Relaxed structures: ZnTe

Biaxial strain was applied to ZnTe in the (001) plane. Positive strain is tensile. The atoms and the rest of the lattice relaxed, so that the only stress is the imposed one.

ZnTe (F-43m), +2% biaxial strain in the (001) plane, relaxed in PBE (VASP):
{"group": "I-4m2", "cell": {"a": 4.457, "c": 6.047}, "sites": [["Te", "2c", 0, 0.5, 0.25], ["Zn", "2a", 0, 0, 0]]}

ZnTe (F-43m), +2% biaxial strain in the (001) plane, relaxed in r2SCAN+D3(BJ) (VASP):
{"group": "I-4m2", "cell": {"a": 4.383, "c": 5.944}, "sites": [["Te", "2d", 0, 0.5, 0.75], ["Zn", "2a", 0, 0, 0]]}

ZnTe (F-43m), +2% biaxial strain in the (001) plane, other dimensions held, relaxed in PBE (VASP):
{"group": "I-4m2", "cell": {"a": 4.457, "c": 6.18}, "sites": [["Te", "2c", 0, 0.5, 0.25], ["Zn", "2a", 0, 0, 0]]}

ZnTe (F-43m), +2% biaxial strain in the (001) plane, other dimensions held, relaxed in r2SCAN+D3(BJ) (VASP):
{"group": "I-4m2", "cell": {"a": 4.383, "c": 6.077}, "sites": [["Te", "2d", 0, 0.5, 0.75], ["Zn", "2a", 0, 0, 0]]}
